PdTeO3 (P21/m)

The starting structure is a calculated one from the Alexandria database (agm002172035).

Method
Structure relaxed by r2SCAN+rVV10 in the program VASP. Also run on that structure: G0W0@r2SCAN (VASP). Relaxed separately: rev-vdW-DF2 (VASP).

Computing times, on virtual CPUs of a shared AMD EPYC server
Method | k-points | One run
r2SCAN+rVV10 (VASP) | 7×4×4 | not given
rev-vdW-DF2 (VASP) | 7×4×4 | not given
r2SCAN (VASP) | 7×4×4 | not given
HSE06 (VASP) | 4×2×2 | not given
HSE12 (VASP) | 4×2×2 | not given
G0W0@r2SCAN (VASP) | 4×2×2 | not given
evGW0@PBEsol (VASP) | 4×2×2 | not given
G0W0+BSE (VASP) | 8×5×5 | not given
PBEsol+DMFT (w2dynamics) | 10×6×6 | 15 min on 8 CPUs
One run is the wall time to compute the 10-atom cell from scratch, at fixed geometry with those k-points, plus any analysis of its bands, orbitals and charges, which differs between methods. The time of a method with +BSE in its name includes its semilocal bands and screening, but not the run whose gap it borrows. DMFT's k-points and times are for primitive cells, which can have fewer atoms, and one run covers its bands and all the iterations of its loop.

The G0W0@r2SCAN gap is rough, as its basis and k-mesh aren't fully converged. Spin-orbit coupling is left out of the properties listed below, though the crystal holds Te. Optical values are for the mean permittivity over polarisations, from direct transitions, broadened by 0.1 eV or more, and lack excitons, local fields and phonons. They have a k-mesh of their own (10×6×6), which can leave them a few per cent off. For G0W0@r2SCAN they come from the transitions of r2SCAN+rVV10, all moved by the difference between the direct gaps, which can jump by a few tenths of an eV where that gap changes its k-point or its bands. The onset of absorption is not the band gap. In tests on known crystals, it was typically 23% too low in PBEsol and 8% too low in r2SCAN.

Structure
The crystal is monoclinic (P21/m). Its primitive cell in JSON:
{"lattice_angstrom": [[3.8822, 0.0, -0.0747], [0.0, 6.2363, 0.0], [-1.2993, 0.0, 6.2497]], "species": ["O", "O", "O", "O", "O", "O", "Pd", "Pd", "Te", "Te"], "fractional": [[0.2899, 0.75, 0.9361], [0.7101, 0.25, 0.0639], [0.3133, 0.0241, 0.2974], [0.6867, 0.9759, 0.7026], [0.6867, 0.5241, 0.7026], [0.3133, 0.4759, 0.2974], [0.0, 0.5, 0.0], [0.0, 0.0, 0.0], [0.3546, 0.75, 0.6399], [0.6454, 0.25, 0.3601]]}

Stability
At 0 K, rev-vdW-DF2 finds no imaginary vibration at the zone centre.

Properties
Property | r2SCAN+rVV10 | G0W0@r2SCAN | rev-vdW-DF2
Band gap (eV) | 0.70 | 1.76 | 0.52
Formation energy (eV/atom) | −0.903 | n/a | −0.874
Volume per atom (Å³) | 15.07 | n/a | 15.07
Onset of strong absorption (10 per μm), in eV | 2.07 | 3.02 | 1.69

In r2SCAN+rVV10 the gap is indirect; the valence edge is mainly Pd d. The self-consistent evGW0@PBEsol in the program VASP gives a band gap of 1.61 eV. The hybrid HSE12 in the program VASP disagrees on the band gap, giving 2.53 eV. Dynamical mean-field theory (PBEsol+DMFT in w2dynamics; U = 5.2 eV and J = 0.7 eV on Pd d; a static U of 8 eV on O p and 2 eV on Te p) describes the paramagnet at 600 K. Such results depend on U and J, and a gap is typically 0.6 eV off. The paramagnet is an insulator, whose states are 85% Pd d just below the gap and 58% just above. It has a gap of about 1.1 eV and no large unscreened d moment. Excitons were added by the Bethe-Salpeter equation (G0W0+BSE, in VASP), on r2SCAN bands moved rigidly to the gap of G0W0@r2SCAN. In tests, such excitons' binding energies lay 10 to 90% above those of published calculations. The ions are held still. In a polar crystal their screening weakens the real binding, at times severalfold if it is well under 1 eV. In G0W0+BSE, the lowest direct exciton's binding energy is 0.56 eV. The binding energy counts from the smallest direct gap, and that exciton is dark or weak.